Relaxed structures: SnH3BrClF

In SnH3BrClF, every Sn atom was replaced by Si, Ge or Pb. Each began in the structure of SnH3BrClF, and the atoms and the lattice relaxed within its symmetry.

SiH3BrClF (Pnma), relaxed in rVV10:
{"group": "Pnma", "cell": {"a": 9.16, "b": 6.862, "c": 7.792}, "sites": [["Br", "4c", 0.1435, 0.25, 0.5441], ["Cl", "4c", 0.1704, 0.75, 0.225], ["F", "4c", 0.018, 0.25, 0.2171], ["H", "4c", 0.2151, 0.75, 0.6397], ["H", "8d", 0.1106, 0.0714, 0.9586], ["Si", "4c", 0.138, 0.25, 0.0596]]}

PbH3BrClF (Pnma), relaxed in rVV10:
{"group": "Pnma", "cell": {"a": 10.413, "b": 6.842, "c": 7.941}, "sites": [["Br", "4c", 0.152, 0.25, 0.4107], ["Cl", "4c", 0.201, 0.75, 0.133], ["F", "4c", 0.0295, 0.25, 0.1915], ["H", "4c", 0.2084, 0.75, 0.5528], ["H", "8d", 0.0795, 0.0265, 0.8696], ["Pb", "4c", 0.1453, 0.25, 0.9389]]}

PbH3BrClF (Pnma), relaxed in r2SCAN+rVV10:
{"group": "Pnma", "cell": {"a": 10.528, "b": 6.871, "c": 7.938}, "sites": [["Br", "4c", 0.1608, 0.25, 0.3827], ["Cl", "4c", 0.2038, 0.75, 0.1067], ["F", "4c", 0.042, 0.25, 0.1648], ["H", "4c", 0.2108, 0.75, 0.5139], ["H", "8d", 0.0764, 0.0307, 0.8477], ["Pb", "4c", 0.1421, 0.25, 0.9127]]}

PbH3BrClF (Pnma), held on the lattice of SnH3BrClF, relaxed in r2SCAN+D3(BJ):
{"group": "Pnma", "cell": {"a": 10.661, "b": 7.036, "c": 7.905}, "sites": [["Br", "4c", 0.16, 0.25, 0.3912], ["Cl", "4c", 0.205, 0.75, 0.114], ["F", "4c", 0.0409, 0.25, 0.173], ["H", "4c", 0.2137, 0.75, 0.5233], ["H", "8d", 0.0768, 0.0362, 0.8559], ["Pb", "4c", 0.1414, 0.25, 0.922]]}

PbH3BrClF (Pnma), held on the lattice of SnH3BrClF, relaxed in rVV10:
{"group": "Pnma", "cell": {"a": 10.448, "b": 6.925, "c": 7.853}, "sites": [["Br", "4c", 0.1535, 0.25, 0.4021], ["Cl", "4c", 0.1986, 0.75, 0.1248], ["F", "4c", 0.0287, 0.25, 0.184], ["H", "4c", 0.211, 0.75, 0.5444], ["H", "8d", 0.0783, 0.0288, 0.8589], ["Pb", "4c", 0.1436, 0.25, 0.9283]]}

PbH3BrClF (Pnma), held on the lattice of SnH3BrClF, relaxed in r2SCAN+rVV10:
{"group": "Pnma", "cell": {"a": 10.562, "b": 6.958, "c": 7.845}, "sites": [["Br", "4c", 0.1605, 0.25, 0.3916], ["Cl", "4c", 0.2012, 0.75, 0.1145], ["F", "4c", 0.0396, 0.25, 0.1735], ["H", "4c", 0.212, 0.75, 0.5265], ["H", "8d", 0.0778, 0.0336, 0.8532], ["Pb", "4c", 0.1427, 0.25, 0.9209]]}
